Relaxed structures: BaAuInAs2

One point defect at a time was put into BaAuInAs2: Au-on-As antisite (3-fold site); Ba vacancy. The perfect cell has 30 atoms. Its lattice was held, and the atoms relaxed.

BaAuInAs2 (P3m1), relaxed in PBEsol (VASP):
{"group": "P3m1", "cell": {"a": 4.447, "c": 7.924}, "sites": [["As", "1a", 0, 0, 0.7049], ["As", "1c", "2/3", "1/3", 0.2445], ["Au", "1c", "2/3", "1/3", 0.7006], ["Ba", "1b", "1/3", "2/3", 0.9769], ["In", "1a", 0, 0, 0.3731]]}

A neutral Au-on-As antisite (3-fold site) in BaAuInAs2 (P3m1), 30-atom cell, relaxed in PBEsol (VASP):
{"group": "P31m", "cell": {"a": 7.702, "c": 15.848}, "sites": [["As", "1a", 0, 0, 0.6224], ["As", "2b", "1/3", "2/3", 0.1257], ["As", "2b", "1/3", "2/3", 0.622], ["As", "3c", 0, 0.3326, 0.3484], ["As", "3c", 0, 0.334, 0.8542], ["Au", "1a", 0, 0, 0.1419], ["Au", "1a", 0, 0, 0.3355], ["Au", "1a", 0, 0, 0.8553], ["Au", "2b", "1/3", "2/3", 0.3442], ["Au", "2b", "1/3", "2/3", 0.8544], ["Ba", "3c", 0, 0.6665, 0.4852], ["Ba", "3c", 0, 0.6681, 0.995], ["In", "3c", 0, 0.3335, 0.6876], ["In", "3c", 0, 0.3384, 0.1804]]}

A neutral Ba vacancy in BaAuInAs2 (P3m1), 30-atom cell, spin-polarized, relaxed in PBEsol (VASP):
{"group": "P31m", "cell": {"a": 7.702, "c": 15.848}, "sites": [["As", "3c", 0, 0.3308, 0.1239], ["As", "3c", 0, 0.333, 0.6208], ["As", "3c", 0, 0.6675, 0.3519], ["As", "3c", 0, 0.6748, 0.8527], ["Au", "3c", 0, 0.3342, 0.3458], ["Au", "3c", 0, 0.34, 0.8528], ["Ba", "1a", 0, 0, 0.4894], ["Ba", "2b", "1/3", "2/3", 0.4892], ["Ba", "2b", "1/3", "2/3", 0.9933], ["In", "3c", 0, 0.6639, 0.1839], ["In", "3c", 0, 0.6652, 0.6874]]}
